Relaxed structures: RbSbO2

In RbSbO2, a fraction x of the Sb atoms was replaced by Bi. Every composition used one cell of 8 atoms with 2 of these sites, and the atoms and the lattice relaxed.

RbSbO2 (C2/c), relaxed in MS0 (VASP):
{"group": "C2/c", "cell": {"a": 8.048, "b": 9.275, "c": 5.593, "beta": 123.6}, "sites": [["O", "8f", 0.1763, 0.4545, 0.7099], ["Rb", "4e", 0, 0.1427, 0.75], ["Sb", "4e", 0, 0.4132, 0.25]]}

RbSbO2 (C2/c), relaxed in LDA (CP2K) (doubtful: it relaxed to a cell whose proportions differ from the given one's by over 8%):
{"group": "C2/c", "cell": {"a": 7.936, "b": 8.349, "c": 5.65, "beta": 123.84}, "sites": [["O", "8f", 0.1798, 0.4477, 0.7115], ["Rb", "4e", 0, 0.1375, 0.75], ["Sb", "4e", 0, 0.4031, 0.25]]}

Rb2BiSbO4 (C2), relaxed in PBEsol (our DFT code):
{"group": "C2", "cell": {"a": 8.024, "b": 8.618, "c": 5.805, "beta": 124.03}, "sites": [["Bi", "2b", 0, 0.5968, 0.5], ["O", "4c", 0.1808, 0.5507, 0.9727], ["O", "4c", 0.1815, 0.4422, 0.4547], ["Rb", "2a", 0, 0.8674, 0], ["Rb", "2b", 0, 0.1425, 0.5], ["Sb", "2a", 0, 0.4075, 0]]}

Rb2BiSbO4 (C2), relaxed in MS0 (VASP):
{"group": "C2", "cell": {"a": 8.122, "b": 8.897, "c": 5.811, "beta": 124.04}, "sites": [["Bi", "2b", 0, 0.5938, 0.5], ["O", "4c", 0.1786, 0.5485, 0.9728], ["O", "4c", 0.1787, 0.4442, 0.4523], ["Rb", "2a", 0, 0.8666, 0], ["Rb", "2b", 0, 0.1439, 0.5], ["Sb", "2a", 0, 0.4103, 0]]}

Rb2BiSbO4 (C2), relaxed in LDA (CP2K):
{"group": "C2", "cell": {"a": 7.966, "b": 8.163, "c": 5.821, "beta": 124.18}, "sites": [["Bi", "2b", 0, 0.6031, 0.5], ["O", "4c", 0.1823, 0.5544, 0.9714], ["O", "4c", 0.1838, 0.439, 0.4544], ["Rb", "2a", 0, 0.8708, 0], ["Rb", "2b", 0, 0.1379, 0.5], ["Sb", "2a", 0, 0.4015, 0]]}

RbBiO2 (C2/c), relaxed in r2SCAN (our DFT code):
{"group": "C2/c", "cell": {"a": 8.091, "b": 8.509, "c": 5.981, "beta": 123.82}, "sites": [["Bi", "4e", 0, 0.4029, 0.25], ["O", "8f", 0.1818, 0.4405, 0.7148], ["Rb", "4e", 0, 0.1342, 0.75]]}

RbBiO2 (C2/c), relaxed in PBEsol (our DFT code):
{"group": "C2/c", "cell": {"a": 8.03, "b": 8.418, "c": 5.989, "beta": 124.01}, "sites": [["Bi", "4e", 0, 0.4027, 0.25], ["O", "8f", 0.185, 0.4386, 0.7154], ["Rb", "4e", 0, 0.1343, 0.75]]}

RbBiO2 (C2/c), relaxed in LDA (CP2K):
{"group": "C2/c", "cell": {"a": 7.963, "b": 8.028, "c": 5.984, "beta": 124.18}, "sites": [["Bi", "4e", 0, 0.3969, 0.25], ["O", "8f", 0.1872, 0.4357, 0.7147], ["Rb", "4e", 0, 0.131, 0.75]]}
